Relaxed structures: YScGaN3

In YScGaN3, every Ga atom was replaced by Al or In. Each began in the structure of YScGaN3, and the atoms and the lattice relaxed within its symmetry.

YScAlN3 (P3m1), held on the lattice of YScGaN3, relaxed in PBE (VASP):
{"group": "P3m1", "cell": {"a": 3.268, "c": 7.777}, "sites": [["Al", "1c", "2/3", "1/3", 0.3277], ["N", "1a", 0, 0, 0.4712], ["N", "1b", "1/3", "2/3", 0.1802], ["N", "1c", "2/3", "1/3", 0.8459], ["Sc", "1a", 0, 0, 0.0158], ["Y", "1b", "1/3", "2/3", 0.6591]]}
